Relaxed structures: Mg3VO4

In Mg3VO4, a fraction x of the Mg atoms was replaced by Ca. Every composition used one cell of 8 atoms with 3 of these sites, and the atoms and the lattice relaxed.

Mg3VO4 (Cmmm), spin-polarized, not the ground state, relaxed in PBEsol (our DFT code):
{"group": "Cmmm", "cell": {"a": 5.974, "b": 8.458, "c": 3.004}, "sites": [["Mg", "2a", 0, 0, 0], ["Mg", "4f", 0.25, 0.25, 0.5], ["O", "4h", 0.2455, 0, 0.5], ["O", "4i", 0, 0.2468, 0], ["V", "2b", 0, 0.5, 0]]}

Mg3VO4 (Cmmm), spin-polarized, not the ground state, relaxed in r2SCAN (our DFT code):
{"group": "Cmmm", "cell": {"a": 5.989, "b": 8.472, "c": 3.006}, "sites": [["Mg", "2a", 0, 0, 0], ["Mg", "4f", 0.25, 0.25, 0.5], ["O", "4h", 0.2434, 0, 0.5], ["O", "4i", 0, 0.2462, 0], ["V", "2b", 0, 0.5, 0]]}

Mg3VO4 (Cmmm), spin-polarized, not the ground state, relaxed in PBEsol+U (VASP):
{"group": "Cmmm", "cell": {"a": 6.007, "b": 8.493, "c": 3.011}, "sites": [["Mg", "2a", 0, 0, 0], ["Mg", "4f", 0.25, 0.25, 0.5], ["O", "4h", 0.2425, 0, 0.5], ["O", "4i", 0, 0.2459, 0], ["V", "2b", 0, 0.5, 0]]}

Mg3VO4 (Cmmm), spin-polarized, not the ground state, relaxed in HISS (our DFT code):
{"group": "Cmmm", "cell": {"a": 5.975, "b": 8.449, "c": 2.995}, "sites": [["Mg", "2a", 0, 0, 0], ["Mg", "4f", 0.25, 0.25, 0.5], ["O", "4h", 0.2435, 0, 0.5], ["O", "4i", 0, 0.2464, 0], ["V", "2b", 0, 0.5, 0]]}

CaMg2VO4 (Cmmm), spin-polarized, not the ground state, relaxed in PBEsol (our DFT code):
{"group": "Cmmm", "cell": {"a": 6.133, "b": 8.778, "c": 3.113}, "sites": [["Ca", "2a", 0, 0, 0], ["Mg", "4f", 0.25, 0.25, 0.5], ["O", "4h", 0.2319, 0.5, 0.5], ["O", "4i", 0, 0.2575, 0], ["V", "2b", 0, 0.5, 0]]}

CaMg2VO4 (Cmmm), spin-polarized, not the ground state, relaxed in r2SCAN (our DFT code):
{"group": "Cmmm", "cell": {"a": 6.167, "b": 8.813, "c": 3.14}, "sites": [["Ca", "2a", 0, 0, 0], ["Mg", "4f", 0.25, 0.25, 0.5], ["O", "4h", 0.2348, 0.5, 0.5], ["O", "4i", 0, 0.2562, 0], ["V", "2b", 0, 0.5, 0]]}

CaMg2VO4 (Cmmm), spin-polarized, not the ground state, relaxed in PBEsol+U (VASP):
{"group": "Cmmm", "cell": {"a": 6.174, "b": 8.812, "c": 3.14}, "sites": [["Ca", "2a", 0, 0, 0], ["Mg", "4f", 0.25, 0.25, 0.5], ["O", "4h", 0.2371, 0.5, 0.5], ["O", "4i", 0, 0.2554, 0], ["V", "2b", 0, 0.5, 0]]}

CaMg2VO4 (Cmmm), spin-polarized, not the ground state, relaxed in HISS (our DFT code):
{"group": "Cmmm", "cell": {"a": 6.173, "b": 8.791, "c": 3.128}, "sites": [["Ca", "2a", 0, 0, 0], ["Mg", "4f", 0.25, 0.25, 0.5], ["O", "4h", 0.2365, 0.5, 0.5], ["O", "4i", 0, 0.2557, 0], ["V", "2b", 0, 0.5, 0]]}

Ca2MgVO4 (Cmmm), spin-polarized, not the ground state, relaxed in PBEsol (our DFT code):
{"group": "Cmmm", "cell": {"a": 6.395, "b": 9.007, "c": 3.223}, "sites": [["Ca", "4f", 0.25, 0.25, 0.5], ["Mg", "2a", 0, 0, 0], ["O", "4h", 0.2475, 0.5, 0.5], ["O", "4i", 0, 0.2464, 0], ["V", "2b", 0, 0.5, 0]]}

Ca2MgVO4 (Cmmm), spin-polarized, not the ground state, relaxed in r2SCAN (our DFT code):
{"group": "Cmmm", "cell": {"a": 6.443, "b": 9.074, "c": 3.235}, "sites": [["Ca", "4f", 0.25, 0.25, 0.5], ["Mg", "2a", 0, 0, 0], ["O", "4h", 0.2488, 0, 0.5], ["O", "4i", 0, 0.2457, 0], ["V", "2b", 0, 0.5, 0]]}

Ca2MgVO4 (Cmmm), spin-polarized, not the ground state, relaxed in HISS (our DFT code):
{"group": "Cmmm", "cell": {"a": 6.436, "b": 9.061, "c": 3.227}, "sites": [["Ca", "4f", 0.25, 0.25, 0.5], ["Mg", "2a", 0, 0, 0], ["O", "4h", 0.2484, 0, 0.5], ["O", "4i", 0, 0.2458, 0], ["V", "2b", 0, 0.5, 0]]}

Ca3VO4 (Cmmm), spin-polarized, not the ground state, relaxed in PBEsol (our DFT code):
{"group": "Cmmm", "cell": {"a": 6.476, "b": 9.217, "c": 3.298}, "sites": [["Ca", "2a", 0, 0, 0], ["Ca", "4f", 0.25, 0.25, 0.5], ["O", "4h", 0.2307, 0.5, 0.5], ["O", "4i", 0, 0.2576, 0], ["V", "2b", 0, 0.5, 0]]}

Ca3VO4 (Cmmm), spin-polarized, not the ground state, relaxed in r2SCAN (our DFT code):
{"group": "Cmmm", "cell": {"a": 6.548, "b": 9.309, "c": 3.324}, "sites": [["Ca", "2a", 0, 0, 0], ["Ca", "4f", 0.25, 0.25, 0.5], ["O", "4h", 0.235, 0.5, 0.5], ["O", "4i", 0, 0.256, 0], ["V", "2b", 0, 0.5, 0]]}

Ca3VO4 (Cmmm), spin-polarized, not the ground state, relaxed in PBEsol+U (VASP):
{"group": "Cmmm", "cell": {"a": 6.533, "b": 9.282, "c": 3.309}, "sites": [["Ca", "2a", 0, 0, 0], ["Ca", "4f", 0.25, 0.25, 0.5], ["O", "4h", 0.2373, 0.5, 0.5], ["O", "4i", 0, 0.2548, 0], ["V", "2b", 0, 0.5, 0]]}

Ca3VO4 (Cmmm), spin-polarized, not the ground state, relaxed in HISS (our DFT code):
{"group": "Cmmm", "cell": {"a": 6.561, "b": 9.313, "c": 3.315}, "sites": [["Ca", "2a", 0, 0, 0], ["Ca", "4f", 0.25, 0.25, 0.5], ["O", "4h", 0.2371, 0.5, 0.5], ["O", "4i", 0, 0.2554, 0], ["V", "2b", 0, 0.5, 0]]}
